Relaxed structures: VIr3

In VIr3, one V atom in 8 was replaced by Mg, Pt or Au. All runs used one cell of 32 atoms, in which the atoms and the lattice relaxed.

Mg substituting for V in VIr3 (Pm-3m), 1 in 8, relaxed in r2SCAN (our DFT code):
{"group": "Pm-3m", "cell": {"a": 7.632}, "sites": [["Ir", "12i", 0, 0.2545, 0.2545], ["Ir", "12j", 0.2508, 0.2508, 0.5], ["Mg", "1a", 0, 0, 0], ["V", "1b", 0.5, 0.5, 0.5], ["V", "3c", 0, 0.5, 0.5], ["V", "3d", 0, 0, 0.5]]}

Mg substituting for V in VIr3 (Pm-3m), 1 in 8, relaxed in PBEsol (our DFT code):
{"group": "Pm-3m", "cell": {"a": 7.601}, "sites": [["Ir", "12i", 0, 0.2545, 0.2545], ["Ir", "12j", 0.2509, 0.2509, 0.5], ["Mg", "1a", 0, 0, 0], ["V", "1b", 0.5, 0.5, 0.5], ["V", "3c", 0, 0.5, 0.5], ["V", "3d", 0, 0, 0.5]]}

Mg substituting for V in VIr3 (Pm-3m), 1 in 8, relaxed in SOGGA (VASP):
{"group": "Pm-3m", "cell": {"a": 7.583}, "sites": [["Ir", "12i", 0, 0.2544, 0.2544], ["Ir", "12j", 0.2508, 0.2508, 0.5], ["Mg", "1a", 0, 0, 0], ["V", "1b", 0.5, 0.5, 0.5], ["V", "3c", 0, 0.5, 0.5], ["V", "3d", 0, 0, 0.5]]}

Mg substituting for V in VIr3 (Pm-3m), 1 in 8, relaxed in r2SCAN+rVV10 (our DFT code):
{"group": "Pm-3m", "cell": {"a": 7.612}, "sites": [["Ir", "12i", 0, 0.2544, 0.2544], ["Ir", "12j", 0.2508, 0.2508, 0.5], ["Mg", "1a", 0, 0, 0], ["V", "1b", 0.5, 0.5, 0.5], ["V", "3c", 0, 0.5, 0.5], ["V", "3d", 0, 0, 0.5]]}

Mg substituting for V in VIr3 (Pm-3m), 1 in 8, relaxed in HSE06 (our DFT code):
{"group": "Pm-3m", "cell": {"a": 7.594}, "sites": [["Ir", "12i", 0, 0.2547, 0.2547], ["Ir", "12j", 0.2507, 0.2507, 0.5], ["Mg", "1a", 0, 0, 0], ["V", "1b", 0.5, 0.5, 0.5], ["V", "3c", 0, 0.5, 0.5], ["V", "3d", 0, 0, 0.5]]}

Mg substituting for V in VIr3 (Pm-3m), 1 in 8, relaxed in HISS (our DFT code):
{"group": "Pm-3m", "cell": {"a": 7.565}, "sites": [["Ir", "12i", 0, 0.2547, 0.2547], ["Ir", "12j", 0.2509, 0.2509, 0.5], ["Mg", "1a", 0, 0, 0], ["V", "1b", 0.5, 0.5, 0.5], ["V", "3c", 0, 0.5, 0.5], ["V", "3d", 0, 0, 0.5]]}

Pt substituting for V in VIr3 (Pm-3m), 1 in 8, relaxed in r2SCAN (our DFT code):
{"group": "Pm-3m", "cell": {"a": 7.634}, "sites": [["Ir", "12i", 0, 0.2532, 0.2532], ["Ir", "12j", 0.2507, 0.2507, 0.5], ["Pt", "1a", 0, 0, 0], ["V", "1b", 0.5, 0.5, 0.5], ["V", "3c", 0, 0.5, 0.5], ["V", "3d", 0, 0, 0.5]]}

Pt substituting for V in VIr3 (Pm-3m), 1 in 8, relaxed in PBEsol (our DFT code):
{"group": "Pm-3m", "cell": {"a": 7.604}, "sites": [["Ir", "12i", 0, 0.2531, 0.2531], ["Ir", "12j", 0.2506, 0.2506, 0.5], ["Pt", "1a", 0, 0, 0], ["V", "1b", 0.5, 0.5, 0.5], ["V", "3c", 0, 0.5, 0.5], ["V", "3d", 0, 0, 0.5]]}

Pt substituting for V in VIr3 (Pm-3m), 1 in 8, relaxed in SOGGA (VASP):
{"group": "Pm-3m", "cell": {"a": 7.584}, "sites": [["Ir", "12i", 0, 0.2529, 0.2529], ["Ir", "12j", 0.2506, 0.2506, 0.5], ["Pt", "1a", 0, 0, 0], ["V", "1b", 0.5, 0.5, 0.5], ["V", "3c", 0, 0.5, 0.5], ["V", "3d", 0, 0, 0.5]]}

Pt substituting for V in VIr3 (Pm-3m), 1 in 8, relaxed in r2SCAN+rVV10 (our DFT code):
{"group": "Pm-3m", "cell": {"a": 7.614}, "sites": [["Ir", "12i", 0, 0.2531, 0.2531], ["Ir", "12j", 0.2507, 0.2507, 0.5], ["Pt", "1a", 0, 0, 0], ["V", "1b", 0.5, 0.5, 0.5], ["V", "3c", 0, 0.5, 0.5], ["V", "3d", 0, 0, 0.5]]}

Pt substituting for V in VIr3 (Pm-3m), 1 in 8, relaxed in HSE06 (our DFT code):
{"group": "Pm-3m", "cell": {"a": 7.596}, "sites": [["Ir", "12i", 0, 0.2534, 0.2534], ["Ir", "12j", 0.2508, 0.2508, 0.5], ["Pt", "1a", 0, 0, 0], ["V", "1b", 0.5, 0.5, 0.5], ["V", "3c", 0, 0.5, 0.5], ["V", "3d", 0, 0, 0.5]]}

Pt substituting for V in VIr3 (Pm-3m), 1 in 8, relaxed in HISS (our DFT code):
{"group": "Pm-3m", "cell": {"a": 7.566}, "sites": [["Ir", "12i", 0, 0.2536, 0.2536], ["Ir", "12j", 0.2509, 0.2509, 0.5], ["Pt", "1a", 0, 0, 0], ["V", "1b", 0.5, 0.5, 0.5], ["V", "3c", 0, 0.5, 0.5], ["V", "3d", 0, 0, 0.5]]}

Au substituting for V in VIr3 (Pm-3m), 1 in 8, relaxed in r2SCAN (our DFT code):
{"group": "Pm-3m", "cell": {"a": 7.645}, "sites": [["Au", "1a", 0, 0, 0], ["Ir", "12i", 0, 0.2558, 0.2558], ["Ir", "12j", 0.2509, 0.2509, 0.5], ["V", "1b", 0.5, 0.5, 0.5], ["V", "3c", 0, 0.5, 0.5], ["V", "3d", 0, 0, 0.5]]}

Au substituting for V in VIr3 (Pm-3m), 1 in 8, relaxed in PBEsol (our DFT code):
{"group": "Pm-3m", "cell": {"a": 7.614}, "sites": [["Au", "1a", 0, 0, 0], ["Ir", "12i", 0, 0.2555, 0.2555], ["Ir", "12j", 0.2508, 0.2508, 0.5], ["V", "1b", 0.5, 0.5, 0.5], ["V", "3c", 0, 0.5, 0.5], ["V", "3d", 0, 0, 0.5]]}

Au substituting for V in VIr3 (Pm-3m), 1 in 8, relaxed in SOGGA (VASP):
{"group": "Pm-3m", "cell": {"a": 7.594}, "sites": [["Au", "1a", 0, 0, 0], ["Ir", "12i", 0, 0.2552, 0.2552], ["Ir", "12j", 0.2508, 0.2508, 0.5], ["V", "1b", 0.5, 0.5, 0.5], ["V", "3c", 0, 0.5, 0.5], ["V", "3d", 0, 0, 0.5]]}

Au substituting for V in VIr3 (Pm-3m), 1 in 8, relaxed in r2SCAN+rVV10 (our DFT code):
{"group": "Pm-3m", "cell": {"a": 7.625}, "sites": [["Au", "1a", 0, 0, 0], ["Ir", "12i", 0, 0.2557, 0.2557], ["Ir", "12j", 0.2509, 0.2509, 0.5], ["V", "1b", 0.5, 0.5, 0.5], ["V", "3c", 0, 0.5, 0.5], ["V", "3d", 0, 0, 0.5]]}

Au substituting for V in VIr3 (Pm-3m), 1 in 8, relaxed in HSE06 (our DFT code):
{"group": "Pm-3m", "cell": {"a": 7.608}, "sites": [["Au", "1a", 0, 0, 0], ["Ir", "12i", 0, 0.2561, 0.2561], ["Ir", "12j", 0.2509, 0.2509, 0.5], ["V", "1b", 0.5, 0.5, 0.5], ["V", "3c", 0, 0.5, 0.5], ["V", "3d", 0, 0, 0.5]]}

Au substituting for V in VIr3 (Pm-3m), 1 in 8, relaxed in HISS (our DFT code):
{"group": "Pm-3m", "cell": {"a": 7.579}, "sites": [["Au", "1a", 0, 0, 0], ["Ir", "12i", 0, 0.2563, 0.2563], ["Ir", "12j", 0.251, 0.251, 0.5], ["V", "1b", 0.5, 0.5, 0.5], ["V", "3c", 0, 0.5, 0.5], ["V", "3d", 0, 0, 0.5]]}
